Relaxed structures: BaScCuSe3

In BaScCuSe3, one Se atom in 12 (next to 1 Cu and 2 Sc) was replaced by Br, Sb or Bi. All runs used one cell of 24 atoms, in which the atoms and the lattice relaxed.

BaScCuSe3 (P21/m), relaxed in r2SCAN:
{"group": "P2_1/m", "cell": {"a": 8.525, "b": 4.05, "c": 9.155, "beta": 107.37}, "sites": [["Ba", "2e", 0.2052, 0.75, 0.2507], ["Cu", "2e", 0.079, 0.75, 0.5891], ["Sc", "2e", 0.3232, 0.25, 0.844], ["Se", "2e", 0.1139, 0.75, 0.8648], ["Se", "2e", 0.2255, 0.25, 0.5372], ["Se", "2e", 0.4583, 0.25, 0.1557]]}

BaScCuSe3 (P21/m), relaxed in r2SCAN+rVV10:
{"group": "P2_1/m", "cell": {"a": 8.451, "b": 4.032, "c": 9.114, "beta": 107.43}, "sites": [["Ba", "2e", 0.2074, 0.75, 0.2522], ["Cu", "2e", 0.0791, 0.75, 0.5898], ["Sc", "2e", 0.322, 0.25, 0.845], ["Se", "2e", 0.1117, 0.75, 0.8659], ["Se", "2e", 0.2274, 0.25, 0.5378], ["Se", "2e", 0.4589, 0.25, 0.1565]]}

BaScCuSe3 (P21/m), relaxed in HISS:
{"group": "P2_1/m", "cell": {"a": 8.501, "b": 4.056, "c": 9.136, "beta": 107.16}, "sites": [["Ba", "2e", 0.204, 0.75, 0.251], ["Cu", "2e", 0.0806, 0.75, 0.5892], ["Sc", "2e", 0.3245, 0.25, 0.8443], ["Se", "2e", 0.1159, 0.75, 0.8669], ["Se", "2e", 0.227, 0.25, 0.5374], ["Se", "2e", 0.4572, 0.25, 0.1544]]}

Br substituting for Se (next to 1 Cu and 2 Sc) in BaScCuSe3 (P21/m), 1 in 12, spin-polarized, relaxed in r2SCAN:
24
Lattice="0 -8.1356 0 8.5014 0 0.0798 -2.8008 -4.0678 8.752" pbc="T T T"
Se 7.18 -7.131 1.27
Se 7.18 -3.039 1.27
Se 3.447 -7.123 1.391
Se 3.447 -3.047 1.391
Sc 5.317 -1.017 1.394
Sc 5.337 -5.085 1.45
Ba 1.063 -5.085 2.156
Ba 1.047 -9.153 2.323
Cu 6.633 -7.166 3.653
Cu 6.633 -3.003 3.653
Se 5.234 -9.153 4.111
Se 5.234 -5.085 4.127
Se 0.374 -7.103 4.766
Cu -0.976 -5.085 4.803
Se 0.374 -3.067 4.766
Cu -1.018 -9.153 5.164
Ba 4.647 -11.181 6.642
Ba 4.647 -7.124 6.642
Se 2.33 -9.153 7.444
Se 2.234 -5.085 7.431
Sc 0.486 -11.06 7.452
Sc 0.486 -7.245 7.452
Se -1.46 -9.153 7.579
Br -1.47 -5.085 7.65

Br substituting for Se (next to 1 Cu and 2 Sc) in BaScCuSe3 (P21/m), 1 in 12, spin-polarized, relaxed in PBEsol:
24
Lattice="0 -8.0148 0 8.361 0 0.0715 -2.7618 -4.0074 8.6294" pbc="T T T"
Se 7.088 -7.022 1.221
Se 7.088 -2.996 1.221
Se 3.387 -7.02 1.386
Sc 5.259 -5.009 1.415
Se 3.387 -2.998 1.386
Sc 5.242 -1.002 1.367
Ba 1.042 -5.009 2.142
Ba 1.022 -9.017 2.283
Cu 6.515 -7.05 3.575
Cu 6.515 -2.969 3.575
Se 5.132 -9.017 4.052
Se 5.127 -5.009 4.063
Se 0.383 -7 4.691
Se 0.383 -3.019 4.691
Cu -0.968 -5.009 4.807
Cu -0.996 -9.017 5.112
Ba 4.566 -11.014 6.536
Ba 4.566 -7.019 6.536
Sc 0.453 -10.909 7.35
Se 2.278 -9.017 7.315
Sc 0.453 -7.124 7.35
Se 2.195 -5.009 7.302
Se -1.465 -9.017 7.495
Br -1.463 -5.009 7.538

Br substituting for Se (next to 1 Cu and 2 Sc) in BaScCuSe3 (P21/m), 1 in 12, spin-polarized, relaxed in r2SCAN+rVV10:
24
Lattice="0 -8.0964 0 8.4226 0 0.0696 -2.7849 -4.0482 8.7116" pbc="T T T"
Se 7.135 -7.097 1.246
Se 7.135 -3.024 1.246
Se 3.418 -7.09 1.387
Sc 5.299 -5.06 1.426
Se 3.418 -3.031 1.387
Sc 5.28 -1.012 1.376
Ba 1.064 -5.06 2.165
Ba 1.053 -9.108 2.321
Cu 6.567 -7.129 3.621
Cu 6.567 -2.992 3.621
Se 5.165 -9.108 4.078
Se 5.164 -5.06 4.093
Se 0.379 -7.069 4.746
Se 0.379 -3.052 4.746
Cu -0.977 -5.06 4.806
Cu -1.016 -9.108 5.145
Ba 4.586 -11.127 6.59
Ba 4.586 -7.09 6.59
Sc 0.456 -11.017 7.419
Se 2.291 -9.108 7.395
Sc 0.456 -7.2 7.419
Se 2.203 -5.06 7.382
Se -1.474 -9.108 7.551
Br -1.481 -5.06 7.618

Br substituting for Se (next to 1 Cu and 2 Sc) in BaScCuSe3 (P21/m), 1 in 12, spin-polarized, relaxed in HSE06:
24
Lattice="0 -8.1606 0 8.4598 0 0.0807 -2.7862 -4.0803 8.7575" pbc="T T T"
Se 7.143 -7.153 1.251
Se 7.143 -3.048 1.251
Se 3.427 -7.143 1.383
Sc 5.309 -5.1 1.448
Se 3.427 -3.058 1.383
Sc 5.287 -1.02 1.391
Ba 1.05 -5.1 2.16
Ba 1.036 -9.181 2.325
Cu 6.585 -7.184 3.647
Cu 6.585 -3.016 3.647
Se 5.189 -9.181 4.11
Se 5.204 -5.1 4.129
Se 0.397 -7.13 4.767
Se 0.397 -3.07 4.767
Cu -0.951 -5.1 4.876
Cu -0.999 -9.181 5.178
Ba 4.622 -11.213 6.637
Ba 4.622 -7.149 6.637
Se 2.226 -5.1 7.446
Sc 0.486 -11.092 7.452
Se 2.327 -9.181 7.462
Sc 0.486 -7.269 7.452
Se -1.454 -9.181 7.601
Br -1.461 -5.1 7.657

Br substituting for Se (next to 1 Cu and 2 Sc) in BaScCuSe3 (P21/m), 1 in 12, spin-polarized, relaxed in HISS:
24
Lattice="0 -8.1549 0 8.4599 0 0.0855 -2.7811 -4.0774 8.7387" pbc="T T T"
Se 7.137 -7.149 1.256
Se 7.137 -3.045 1.256
Se 3.429 -7.137 1.38
Sc 5.306 -5.097 1.446
Se 3.429 -3.057 1.38
Sc 5.284 -1.019 1.392
Ba 1.052 -5.097 2.153
Ba 1.043 -9.174 2.315
Cu 6.586 -7.178 3.652
Cu 6.586 -3.016 3.652
Se 5.199 -9.174 4.104
Se 5.223 -5.097 4.126
Se 0.395 -7.128 4.757
Se 0.395 -3.066 4.757
Cu -0.935 -5.097 4.865
Cu -0.996 -9.174 5.158
Ba 4.622 -11.205 6.63
Ba 4.622 -7.144 6.63
Sc 0.49 -11.088 7.435
Sc 0.49 -7.261 7.435
Se 2.226 -5.097 7.435
Se 2.327 -9.174 7.453
Se -1.444 -9.174 7.582
Br -1.459 -5.097 7.642

Sb substituting for Se (next to 1 Cu and 2 Sc) in BaScCuSe3 (P21/m), 1 in 12, relaxed in r2SCAN:
24
Lattice="0 -8.0931 0 8.6218 0 0.0273 -2.8954 -4.0466 8.813" pbc="T T T"
Se 7.231 -7.077 1.231
Se 7.231 -3.039 1.231
Se 3.519 -7.073 1.406
Sc 5.386 -5.058 1.38
Se 3.519 -3.044 1.406
Sc 5.399 -1.012 1.36
Ba 1.03 -5.058 2.129
Ba 1.071 -9.105 2.27
Cu 6.764 -7.077 3.648
Cu 6.764 -3.04 3.648
Se 5.39 -9.105 4.061
Se 5.397 -5.058 4.091
Se 0.373 -7.067 4.734
Se 0.373 -3.049 4.734
Cu -0.983 -9.105 5.168
Cu -0.985 -5.058 5.242
Ba 4.616 -11.097 6.583
Ba 4.616 -7.113 6.583
Sc 0.361 -11.115 7.483
Se 2.219 -9.105 7.47
Sc 0.361 -7.095 7.483
Se 2.228 -5.058 7.464
Se -1.524 -9.105 7.567
Sb -1.642 -5.058 7.711

Sb substituting for Se (next to 1 Cu and 2 Sc) in BaScCuSe3 (P21/m), 1 in 12, relaxed in PBEsol:
24
Lattice="0 -7.9738 0 8.4705 0 0.0093 -2.8626 -3.9869 8.6922" pbc="T T T"
Se 7.144 -6.977 1.17
Se 7.144 -2.99 1.17
Sc 5.31 -4.984 1.345
Sc 5.322 -0.997 1.324
Se 3.454 -6.971 1.392
Se 3.454 -2.997 1.392
Ba 1.017 -4.984 2.125
Ba 1.058 -8.97 2.27
Cu 6.636 -6.97 3.547
Cu 6.636 -2.998 3.547
Se 5.268 -8.971 3.988
Se 5.271 -4.984 4.023
Se 0.371 -6.959 4.672
Se 0.371 -3.008 4.672
Cu -0.981 -8.97 5.128
Cu -0.984 -4.984 5.192
Ba 4.512 -7.011 6.45
Ba 4.512 -2.956 6.45
Se 2.163 -8.97 7.34
Se 2.172 -4.984 7.332
Sc 0.331 -10.946 7.382
Sc 0.331 -6.995 7.382
Se -1.554 -8.97 7.486
Sb -1.666 -4.984 7.642

Sb substituting for Se (next to 1 Cu and 2 Sc) in BaScCuSe3 (P21/m), 1 in 12, relaxed in r2SCAN+rVV10:
24
Lattice="0 -8.0573 0 8.5413 0 0.0127 -2.8832 -4.0287 8.7722" pbc="T T T"
Se 7.189 -7.047 1.202
Se 7.189 -3.025 1.202
Sc 5.363 -1.007 1.335
Se 3.49 -7.042 1.4
Sc 5.351 -5.036 1.358
Se 3.49 -3.03 1.4
Ba 1.036 -5.036 2.14
Ba 1.077 -9.064 2.277
Cu 6.697 -7.044 3.607
Cu 6.697 -3.028 3.607
Se 5.322 -9.064 4.022
Se 5.325 -5.036 4.054
Se 0.377 -7.034 4.719
Se 0.377 -3.037 4.719
Cu -0.983 -9.064 5.154
Cu -0.987 -5.036 5.227
Ba 4.541 -7.084 6.515
Ba 4.541 -2.988 6.515
Se 2.177 -9.064 7.421
Se 2.189 -5.036 7.414
Sc 0.33 -11.064 7.452
Se -1.551 -9.064 7.54
Sc 0.33 -7.065 7.452
Sb -1.668 -5.036 7.685

Sb substituting for Se (next to 1 Cu and 2 Sc) in BaScCuSe3 (P21/m), 1 in 12, relaxed in HSE06:
24
Lattice="0 -8.1043 0 8.6031 0 0.0231 -2.8934 -4.0522 8.8036" pbc="T T T"
Se 7.209 -7.084 1.202
Se 7.209 -3.046 1.202
Se 3.501 -7.086 1.384
Sc 5.371 -5.065 1.392
Se 3.501 -3.045 1.384
Sc 5.382 -1.013 1.368
Ba 1.019 -5.065 2.144
Ba 1.048 -9.117 2.287
Cu 6.739 -7.084 3.622
Cu 6.739 -3.046 3.622
Se 5.35 -9.117 4.055
Se 5.353 -5.065 4.09
Se 0.392 -7.075 4.732
Se 0.392 -3.055 4.732
Cu -0.984 -9.117 5.187
Cu -0.981 -5.065 5.252
Ba 4.611 -7.121 6.552
Ba 4.611 -3.009 6.552
Sc 0.384 -11.119 7.461
Se 2.221 -9.117 7.463
Sc 0.384 -7.116 7.461
Se 2.225 -5.065 7.461
Se -1.521 -9.117 7.586
Sb -1.639 -5.065 7.727

Bi substituting for Se (next to 1 Cu and 2 Sc) in BaScCuSe3 (P21/m), 1 in 12, relaxed in r2SCAN:
24
Lattice="0 -8.1009 0 8.6127 0 0.014 -2.9067 -4.0505 8.8455" pbc="T T T"
Se 7.234 -7.087 1.226
Se 7.234 -3.039 1.226
Se 3.517 -7.079 1.393
Sc 5.392 -5.063 1.392
Se 3.517 -3.047 1.393
Sc 5.405 -1.013 1.359
Ba 1.031 -5.063 2.136
Ba 1.094 -9.114 2.349
Cu 6.756 -7.084 3.635
Cu 6.756 -3.042 3.635
Se 5.377 -9.114 4.052
Se 5.383 -5.063 4.091
Se 0.37 -7.069 4.761
Se 0.37 -3.057 4.761
Cu -0.991 -9.114 5.198
Cu -0.987 -5.063 5.253
Ba 4.565 -7.13 6.543
Ba 4.565 -2.997 6.543
Sc 0.364 -11.111 7.502
Se 2.207 -9.114 7.501
Sc 0.364 -7.116 7.502
Se 2.21 -5.063 7.49
Se -1.551 -9.114 7.584
Bi -1.709 -5.063 7.788

Bi substituting for Se (next to 1 Cu and 2 Sc) in BaScCuSe3 (P21/m), 1 in 12, relaxed in PBEsol:
24
Lattice="0 -7.9864 0 8.4445 0 -0.0038 -2.868 -3.9932 8.7364" pbc="T T T"
Se 7.139 -6.993 1.168
Se 7.139 -2.99 1.168
Sc 5.319 -0.998 1.32
Se 3.446 -6.981 1.377
Sc 5.309 -4.991 1.356
Se 3.446 -3.002 1.377
Ba 1.019 -4.991 2.143
Ba 1.086 -8.985 2.36
Cu 6.615 -6.981 3.54
Cu 6.615 -3.002 3.54
Se 5.243 -8.985 3.979
Se 5.244 -4.991 4.023
Se 0.367 -6.964 4.708
Se 0.367 -3.019 4.708
Cu -0.989 -8.985 5.164
Cu -0.993 -4.991 5.215
Ba 4.451 -7.032 6.412
Ba 4.451 -2.951 6.412
Sc 0.329 -10.947 7.409
Se 2.151 -8.985 7.386
Sc 0.329 -7.023 7.409
Se 2.15 -4.991 7.37
Se -1.582 -8.985 7.512
Bi -1.734 -4.991 7.737

Bi substituting for Se (next to 1 Cu and 2 Sc) in BaScCuSe3 (P21/m), 1 in 12, relaxed in r2SCAN+rVV10:
24
Lattice="0 -8.0668 0 8.5216 0 -0.0037 -2.894 -4.0334 8.8102" pbc="T T T"
Se 7.185 -7.058 1.196
Se 7.185 -3.025 1.196
Sc 5.362 -1.008 1.331
Se 3.482 -7.049 1.386
Sc 5.351 -5.042 1.367
Se 3.482 -3.034 1.386
Ba 1.037 -5.042 2.152
Ba 1.1 -9.075 2.356
Cu 6.68 -7.053 3.593
Cu 6.68 -3.031 3.593
Se 5.3 -9.075 4.01
Se 5.304 -5.042 4.052
Se 0.373 -7.038 4.751
Se 0.373 -3.046 4.751
Cu -0.992 -9.075 5.187
Cu -0.991 -5.042 5.244
Ba 4.479 -7.101 6.473
Ba 4.479 -2.982 6.473
Se 2.165 -5.042 7.445
Sc 0.327 -11.062 7.475
Se 2.161 -9.075 7.459
Sc 0.327 -7.088 7.475
Se -1.582 -9.075 7.561
Bi -1.738 -5.042 7.766

Bi substituting for Se (next to 1 Cu and 2 Sc) in BaScCuSe3 (P21/m), 1 in 12, relaxed in HSE06:
24
Lattice="0 -8.1102 0 8.5934 0 0.0093 -2.905 -4.0551 8.8444" pbc="T T T"
Se 7.21 -7.092 1.202
Se 7.21 -3.046 1.202
Se 3.498 -7.091 1.368
Sc 5.375 -5.069 1.402
Se 3.498 -3.047 1.368
Sc 5.385 -1.014 1.362
Ba 1.018 -5.069 2.15
Ba 1.071 -9.124 2.374
Cu 6.729 -7.087 3.618
Cu 6.729 -3.05 3.618
Se 5.337 -9.124 4.047
Se 5.335 -5.069 4.091
Se 0.392 -7.074 4.764
Se 0.392 -3.064 4.764
Cu -0.992 -9.124 5.218
Cu -0.991 -5.069 5.274
Ba 4.56 -7.136 6.516
Ba 4.56 -3.002 6.516
Sc 0.387 -11.114 7.481
Se 2.213 -9.124 7.505
Sc 0.387 -7.134 7.481
Se 2.21 -5.069 7.493
Se -1.546 -9.124 7.609
Bi -1.706 -5.069 7.821
